Relaxed structures: Li2S

Biaxial strain was applied to Li2S in the (001) plane. Positive strain is tensile. The atoms and the rest of the lattice relaxed, so that the only stress is the imposed one.

Li2S (Fm-3m), relaxed in AM05 (VASP):
{"group": "Fm-3m", "cell": {"a": 5.699}, "sites": [["Li", "8c", 0.25, 0.25, 0.25], ["S", "4a", 0, 0, 0]]}

Li2S (Fm-3m), -2% biaxial strain in the (001) plane, relaxed in PBEsol (Quantum ESPRESSO):
{"group": "I4/mmm", "cell": {"a": 3.919, "c": 5.71}, "sites": [["Li", "4d", 0, 0.5, 0.25], ["S", "2a", 0, 0, 0]]}

Li2S (Fm-3m), -2% biaxial strain in the (001) plane, relaxed in AM05 (VASP):
{"group": "I4/mmm", "cell": {"a": 3.949, "c": 5.752}, "sites": [["Li", "4d", 0, 0.5, 0.25], ["S", "2a", 0, 0, 0]]}

Li2S (Fm-3m), -2% biaxial strain in the (001) plane, relaxed in MS2 (GPAW):
{"group": "I4/mmm", "cell": {"a": 3.929, "c": 5.73}, "sites": [["Li", "4d", 0, 0.5, 0.25], ["S", "2a", 0, 0, 0]]}

Li2S (Fm-3m), -2% biaxial strain in the (001) plane, relaxed in WC (SIESTA):
{"group": "I4/mmm", "cell": {"a": 3.963, "c": 5.769}, "sites": [["Li", "4d", 0, 0.5, 0.25], ["S", "2a", 0, 0, 0]]}

Li2S (Fm-3m), -1% biaxial strain in the (001) plane, relaxed in PBEsol (Quantum ESPRESSO):
{"group": "I4/mmm", "cell": {"a": 3.959, "c": 5.682}, "sites": [["Li", "4d", 0, 0.5, 0.25], ["S", "2a", 0, 0, 0]]}

Li2S (Fm-3m), -1% biaxial strain in the (001) plane, relaxed in AM05 (VASP):
{"group": "I4/mmm", "cell": {"a": 3.99, "c": 5.725}, "sites": [["Li", "4d", 0, 0.5, 0.25], ["S", "2a", 0, 0, 0]]}

Li2S (Fm-3m), -1% biaxial strain in the (001) plane, relaxed in MS2 (GPAW):
{"group": "I4/mmm", "cell": {"a": 3.969, "c": 5.7}, "sites": [["Li", "4d", 0, 0.5, 0.25], ["S", "2a", 0, 0, 0]]}

Li2S (Fm-3m), -1% biaxial strain in the (001) plane, relaxed in WC (SIESTA):
{"group": "I4/mmm", "cell": {"a": 4.004, "c": 5.742}, "sites": [["Li", "4d", 0, 0.5, 0.25], ["S", "2a", 0, 0, 0]]}

Li2S (Fm-3m), +1% biaxial strain in the (001) plane, relaxed in PBEsol (Quantum ESPRESSO):
{"group": "I4/mmm", "cell": {"a": 4.039, "c": 5.629}, "sites": [["Li", "4d", 0, 0.5, 0.25], ["S", "2a", 0, 0, 0]]}

Li2S (Fm-3m), +1% biaxial strain in the (001) plane, relaxed in AM05 (VASP):
{"group": "I4/mmm", "cell": {"a": 4.07, "c": 5.674}, "sites": [["Li", "4d", 0, 0.5, 0.25], ["S", "2a", 0, 0, 0]]}

Li2S (Fm-3m), +1% biaxial strain in the (001) plane, relaxed in MS2 (GPAW):
{"group": "I4/mmm", "cell": {"a": 4.05, "c": 5.642}, "sites": [["Li", "4d", 0, 0.5, 0.25], ["S", "2a", 0, 0, 0]]}

Li2S (Fm-3m), +1% biaxial strain in the (001) plane, relaxed in WC (SIESTA):
{"group": "I4/mmm", "cell": {"a": 4.085, "c": 5.697}, "sites": [["Li", "4d", 0, 0.5, 0.25], ["S", "2a", 0, 0, 0]]}

Li2S (Fm-3m), +2% biaxial strain in the (001) plane, relaxed in PBEsol (Quantum ESPRESSO):
{"group": "I4/mmm", "cell": {"a": 4.079, "c": 5.604}, "sites": [["Li", "4d", 0, 0.5, 0.25], ["S", "2a", 0, 0, 0]]}

Li2S (Fm-3m), +2% biaxial strain in the (001) plane, relaxed in AM05 (VASP):
{"group": "I4/mmm", "cell": {"a": 4.11, "c": 5.651}, "sites": [["Li", "4d", 0, 0.5, 0.25], ["S", "2a", 0, 0, 0]]}

Li2S (Fm-3m), +2% biaxial strain in the (001) plane, relaxed in MS2 (GPAW):
{"group": "I4/mmm", "cell": {"a": 4.09, "c": 5.615}, "sites": [["Li", "4d", 0, 0.5, 0.25], ["S", "2a", 0, 0, 0]]}

Li2S (Fm-3m), +2% biaxial strain in the (001) plane, relaxed in WC (SIESTA):
{"group": "I4/mmm", "cell": {"a": 4.125, "c": 5.674}, "sites": [["Li", "4d", 0, 0.5, 0.25], ["S", "2a", 0, 0, 0]]}

Li2S (Fm-3m), +2% biaxial strain in the (001) plane, other dimensions held, relaxed in PBEsol (Quantum ESPRESSO):
{"group": "I4/mmm", "cell": {"a": 4.079, "c": 5.655}, "sites": [["Li", "4d", 0, 0.5, 0.25], ["S", "2a", 0, 0, 0]]}

Li2S (Fm-3m), +2% biaxial strain in the (001) plane, other dimensions held, relaxed in AM05 (VASP):
{"group": "I4/mmm", "cell": {"a": 4.11, "c": 5.699}, "sites": [["Li", "4d", 0, 0.5, 0.25], ["S", "2a", 0, 0, 0]]}

Li2S (Fm-3m), +2% biaxial strain in the (001) plane, other dimensions held, relaxed in MS2 (GPAW):
{"group": "I4/mmm", "cell": {"a": 4.09, "c": 5.67}, "sites": [["Li", "4d", 0, 0.5, 0.25], ["S", "2a", 0, 0, 0]]}

Li2S (Fm-3m), +2% biaxial strain in the (001) plane, other dimensions held, relaxed in WC (SIESTA):
{"group": "I4/mmm", "cell": {"a": 4.125, "c": 5.719}, "sites": [["Li", "4d", 0, 0.5, 0.25], ["S", "2a", 0, 0, 0]]}
